Relaxed structures: IrO3

Films of IrO3 with (11-20) faces were cut to different thicknesses. Each has the bulk's composition, and bare surfaces. The in-plane lattice was held at the bulk's, and all atoms relaxed.

IrO3 (R-3c), relaxed in r2SCAN+D3(BJ)-ATM:
{"group": "R-3c", "cell": {"a": 4.794, "c": 12.734}, "sites": [["Ir", "6b", 0, 0, 0], ["O", "18e", 0, 0.3418, 0.75]]}

The (11-20) surface of IrO3 (R-3c), 4.8 Å film, relaxed in r2SCAN:
16
Lattice="6.9922 -0.0091 0 -0.3785 5.0644 0 0 0 17.0436" pbc="T T F"
O 2.604 1.686 5.961
O 0.514 3.374 5.961
O 5.055 2.525 6.632
Ir 3.289 2.434 7.34
Ir -0.171 2.626 7.34
O 6.391 0.945 8.134
O 3.718 4.106 8.134
O 1.559 2.53 8.174
O 1.748 -0.002 8.869
O 3.908 1.574 8.91
O 6.202 3.477 8.91
Ir 0.018 0.094 9.704
Ir 3.099 4.966 9.704
O 5.244 -0.007 10.412
O 0.703 0.842 11.083
O 2.415 4.218 11.083

The (11-20) surface of IrO3 (R-3c), 4.8 Å film, relaxed in PBEsol:
16
Lattice="6.9788 0.0001 0 -0.3711 5.0506 0 0 0 17.0436" pbc="T T F"
O 2.614 1.772 5.902
O 0.505 3.278 5.902
O 5.049 2.525 6.617
Ir 3.289 2.443 7.332
Ir -0.171 2.607 7.332
O 1.559 2.525 8.149
O 6.365 0.948 8.15
O 3.732 4.103 8.15
O 1.745 0 8.895
O 3.918 1.578 8.894
O 6.179 3.473 8.894
Ir 0.015 0.082 9.712
Ir 3.104 4.969 9.712
O 5.234 0 10.427
O 0.69 0.753 11.141
O 2.428 4.298 11.141

The (11-20) surface of IrO3 (R-3c), 4.8 Å film, relaxed in r2SCAN+D3(BJ)-ATM:
16
Lattice="6.9773 -0.0118 0 -0.3796 5.0548 0 0 0 17.0436" pbc="T T F"
O 2.591 1.657 5.977
O 0.518 3.392 5.977
O 5.043 2.519 6.628
Ir 3.28 2.425 7.343
Ir -0.171 2.624 7.343
O 6.375 0.936 8.128
O 3.711 4.101 8.128
O 1.555 2.524 8.184
O 1.744 -0.003 8.859
O 3.901 1.574 8.915
O 6.185 3.464 8.915
Ir 0.019 0.097 9.701
Ir 3.09 4.952 9.701
O 5.233 -0.009 10.416
O 0.708 0.864 11.067
O 2.401 4.185 11.067

The (11-20) surface of IrO3 (R-3c), 7.2 Å film, relaxed in r2SCAN:
24
Lattice="6.9922 -0.0091 0 -0.3785 5.0644 0 0 0 19.4446" pbc="T T F"
O 2.588 2.398 5.824
O 0.529 2.662 5.824
O 5.055 2.525 6.606
Ir 6.803 2.463 7.376
Ir 3.307 2.588 7.376
O 6.386 0.796 8.038
O 3.724 4.255 8.038
O 1.559 2.53 8.203
O 1.748 -0.002 8.947
O 3.874 1.643 8.862
O 6.235 3.407 8.862
Ir 0 0 9.722
Ir 3.496 -0.005 9.722
O 5.244 -0.007 10.498
O 0.378 1.648 10.583
O 2.739 3.412 10.583
O 5.055 2.525 11.242
O 2.89 0.8 11.406
O 0.228 4.26 11.406
Ir 3.307 2.468 12.068
Ir -0.189 2.592 12.068
O 1.559 2.53 12.839
O 6.084 2.393 13.62
O 4.025 2.658 13.62

The (11-20) surface of IrO3 (R-3c), 7.2 Å film, relaxed in PBEsol:
24
Lattice="6.9788 0.0001 0 -0.3711 5.0506 0 0 0 19.4446" pbc="T T F"
O 2.577 2.406 5.808
O 0.541 2.644 5.808
O 5.049 2.525 6.602
Ir 6.797 2.469 7.367
Ir 3.301 2.581 7.367
O 6.359 0.808 8.066
O 3.738 4.242 8.066
O 1.559 2.525 8.188
O 1.745 0 8.937
O 3.868 1.648 8.872
O 6.229 3.403 8.872
Ir 0 0 9.722
Ir 3.489 0 9.722
O 5.234 0 10.508
O 0.379 1.648 10.573
O 2.74 3.403 10.573
O 5.049 2.525 11.257
O 2.869 0.808 11.379
O 0.249 4.242 11.379
Ir 3.307 2.469 12.078
Ir -0.189 2.581 12.078
O 1.559 2.525 12.843
O 6.066 2.406 13.637
O 4.031 2.644 13.637

The (11-20) surface of IrO3 (R-3c), 7.2 Å film, relaxed in r2SCAN+D3(BJ)-ATM:
24
Lattice="6.9773 -0.0118 0 -0.3796 5.0548 0 0 0 19.4446" pbc="T T F"
O 2.577 2.391 5.83
O 0.532 2.658 5.83
O 5.043 2.519 6.603
Ir 6.788 2.455 7.381
Ir 3.299 2.582 7.381
O 6.369 0.787 8.038
O 3.718 4.25 8.038
O 1.555 2.524 8.212
O 1.744 -0.003 8.941
O 3.873 1.642 8.865
O 6.214 3.395 8.865
Ir 0 0 9.722
Ir 3.489 -0.006 9.722
O 5.233 -0.009 10.504
O 0.384 1.648 10.58
O 2.725 3.401 10.58
O 5.043 2.519 11.233
O 2.88 0.793 11.407
O 0.229 4.256 11.407
Ir 3.299 2.461 12.064
Ir -0.19 2.588 12.064
O 1.555 2.524 12.842
O 6.066 2.385 13.615
O 4.02 2.653 13.615

The (11-20) surface of IrO3 (R-3c), 9.6 Å film, relaxed in r2SCAN:
32
Lattice="6.9922 -0.0091 0 -0.3785 5.0644 0 0 0 21.8457" pbc="T T F"
O 2.586 2.408 5.822
O 0.531 2.652 5.822
O 5.055 2.525 6.609
Ir 6.801 2.431 7.371
Ir 3.309 2.619 7.371
O 6.423 0.756 8.01
O 3.687 4.295 8.01
O 1.559 2.53 8.182
O 3.886 1.655 8.825
O 6.224 3.396 8.825
O 1.748 -0.002 8.915
Ir 3.466 0.016 9.741
Ir -0.349 5.044 9.741
O 5.244 -0.007 10.426
O 0.423 1.644 10.525
O 2.694 3.416 10.525
O 2.884 0.883 11.321
O 0.234 4.177 11.321
O 5.055 2.525 11.42
Ir -0.16 2.512 12.104
Ir 3.277 2.548 12.104
O 1.559 2.53 12.931
O 6.413 0.864 13.021
O 3.697 4.187 13.021
O 1.748 -0.002 13.664
O 3.876 1.763 13.836
O 6.234 3.288 13.836
Ir 3.498 0.087 14.475
Ir 6.611 4.964 14.475
O 5.244 -0.007 15.237
O 0.72 0.119 16.023
O 2.397 4.941 16.023

The (11-20) surface of IrO3 (R-3c), 9.6 Å film, relaxed in PBEsol:
32
Lattice="6.9788 0.0001 0 -0.3711 5.0506 0 0 0 21.8457" pbc="T T F"
O 2.582 2.416 5.798
O 0.536 2.635 5.798
O 5.049 2.525 6.604
Ir 6.794 2.453 7.357
Ir 3.303 2.597 7.357
O 6.362 0.792 8.07
O 3.735 4.259 8.07
O 1.559 2.525 8.154
O 1.745 0 8.926
O 3.867 1.656 8.852
O 6.23 3.395 8.852
Ir 3.475 0.011 9.736
Ir -0.356 5.039 9.736
O 5.234 0 10.482
O 0.418 1.647 10.519
O 2.7 3.404 10.519
O 2.886 0.879 11.327
O 0.232 4.172 11.327
O 5.049 2.525 11.364
Ir -0.171 2.514 12.11
Ir 3.289 2.537 12.11
O 1.559 2.525 12.919
O 6.416 0.869 12.994
O 3.682 4.181 12.994
O 1.745 0 13.692
O 3.92 1.734 13.776
O 6.177 3.317 13.776
Ir 3.489 0.072 14.489
Ir 6.608 4.979 14.489
O 5.234 0 15.241
O 0.722 0.11 16.048
O 2.397 4.941 16.048

The (11-20) surface of IrO3 (R-3c), 9.6 Å film, relaxed in r2SCAN+D3(BJ)-ATM:
32
Lattice="6.9773 -0.0118 0 -0.3796 5.0548 0 0 0 21.8457" pbc="T T F"
O 2.576 2.401 5.83
O 0.533 2.648 5.83
O 5.043 2.519 6.609
Ir 6.785 2.423 7.377
Ir 3.301 2.614 7.377
O 6.403 0.748 8.015
O 3.684 4.289 8.015
O 1.555 2.524 8.192
O 3.883 1.655 8.834
O 6.203 3.382 8.834
O 1.744 -0.003 8.912
Ir 3.46 0.016 9.744
Ir -0.351 5.033 9.744
O 5.233 -0.009 10.437
O 0.427 1.642 10.523
O 2.682 3.406 10.523
O 2.872 0.879 11.323
O 0.237 4.17 11.323
O 5.043 2.519 11.409
Ir -0.161 2.505 12.102
Ir 3.27 2.544 12.102
O 1.555 2.524 12.934
O 6.393 0.855 13.012
O 3.693 4.183 13.012
O 1.744 -0.003 13.653
O 3.873 1.762 13.831
O 6.213 3.275 13.831
Ir 3.491 0.087 14.468
Ir 6.595 4.95 14.468
O 5.233 -0.009 15.237
O 0.722 0.12 16.016
O 2.387 4.929 16.016

The (11-20) surface of IrO3 (R-3c), 12.0 Å film, relaxed in r2SCAN:
40
Lattice="6.9922 -0.0091 0 -0.3785 5.0644 0 0 0 24.2468" pbc="T T F"
O 2.594 2.398 5.819
O 0.523 2.662 5.819
O 5.055 2.525 6.598
Ir 6.8 2.441 7.37
Ir 3.31 2.61 7.37
O 6.431 0.766 7.998
O 3.679 4.285 7.998
O 1.559 2.53 8.172
O 3.884 1.645 8.817
O 6.225 3.406 8.817
O 1.748 -0.002 8.918
Ir 3.464 -0.003 9.745
Ir -0.346 5.063 9.745
O 5.244 -0.007 10.385
O 0.413 1.665 10.531
O 2.705 3.394 10.531
O 2.869 0.862 11.319
O 0.249 4.198 11.319
O 5.055 2.525 11.35
Ir -0.189 2.532 12.123
Ir 3.307 2.528 12.123
O 6.365 0.857 12.928
O 1.559 2.53 12.897
O 3.745 4.193 12.928
O 3.909 1.661 13.716
O 6.201 3.39 13.716
O 1.748 -0.002 13.861
Ir 6.96 -0.007 14.502
Ir 3.15 5.058 14.502
O 5.244 -0.007 15.329
O 0.388 1.649 15.429
O 2.729 3.411 15.429
O 5.055 2.525 16.075
O 2.935 0.771 16.249
O 0.183 4.289 16.249
Ir 3.304 2.445 16.877
Ir -0.186 2.615 16.877
O 1.559 2.53 17.649
O 6.09 2.393 18.428
O 4.019 2.657 18.428

The (11-20) surface of IrO3 (R-3c), 12.0 Å film, relaxed in PBEsol:
40
Lattice="6.9788 0.0001 0 -0.3711 5.0506 0 0 0 24.2468" pbc="T T F"
O 2.585 2.412 5.801
O 0.533 2.638 5.801
O 5.049 2.525 6.595
Ir 6.793 2.455 7.361
Ir 3.304 2.596 7.361
O 6.379 0.793 8.052
O 3.718 4.258 8.052
O 1.559 2.525 8.153
O 3.871 1.644 8.839
O 6.226 3.407 8.839
O 1.745 0 8.919
Ir 0.023 0 9.743
Ir 3.467 0 9.743
O 5.234 0 10.439
O 0.416 1.664 10.526
O 2.702 3.387 10.526
O 2.865 0.866 11.318
O 5.049 2.525 11.346
O 0.253 4.185 11.318
Ir -0.186 2.525 12.123
Ir 3.304 2.525 12.123
O 6.354 0.866 12.929
O 1.559 2.525 12.901
O 3.743 4.185 12.929
O 3.905 1.664 13.721
O 6.192 3.387 13.721
O 1.745 0 13.808
Ir 3.512 0 14.504
Ir 6.956 0 14.504
O 5.234 0 15.327
O 0.382 1.644 15.407
O 2.737 3.407 15.407
O 5.049 2.525 16.093
O 2.889 0.793 16.195
O 0.229 4.258 16.195
Ir 3.304 2.455 16.885
Ir -0.185 2.596 16.885
O 1.559 2.525 17.651
O 6.074 2.412 18.446
O 4.023 2.638 18.446

The (11-20) surface of IrO3 (R-3c), 12.0 Å film, relaxed in r2SCAN+D3(BJ)-ATM:
40
Lattice="6.9773 -0.0118 0 -0.3796 5.0548 0 0 0 24.2468" pbc="T T F"
O 2.584 2.389 5.83
O 0.525 2.659 5.83
O 5.043 2.519 6.603
Ir 6.785 2.433 7.381
Ir 3.302 2.605 7.381
O 6.412 0.758 8.004
O 3.674 4.279 8.004
O 1.555 2.524 8.186
O 3.88 1.644 8.829
O 6.206 3.394 8.829
O 1.744 -0.003 8.918
Ir 3.456 -0.004 9.751
Ir -0.347 5.053 9.751
O 5.233 -0.009 10.398
O 0.418 1.664 10.533
O 2.691 3.385 10.533
O 2.857 0.857 11.324
O 5.043 2.519 11.344
O 0.252 4.192 11.324
Ir -0.19 2.527 12.123
Ir 3.299 2.522 12.123
O 6.345 0.851 12.923
O 1.555 2.524 12.903
O 3.741 4.187 12.923
O 3.906 1.658 13.714
O 6.18 3.379 13.714
O 1.744 -0.003 13.848
Ir 6.945 -0.01 14.496
Ir 3.141 5.047 14.496
O 5.233 -0.009 15.329
O 0.392 1.65 15.418
O 2.717 3.399 15.418
O 5.043 2.519 16.06
O 2.924 0.764 16.243
O 0.186 4.285 16.243
Ir 3.296 2.438 16.866
Ir -0.187 2.611 16.866
O 1.555 2.524 17.644
O 6.073 2.384 18.417
O 4.014 2.654 18.417
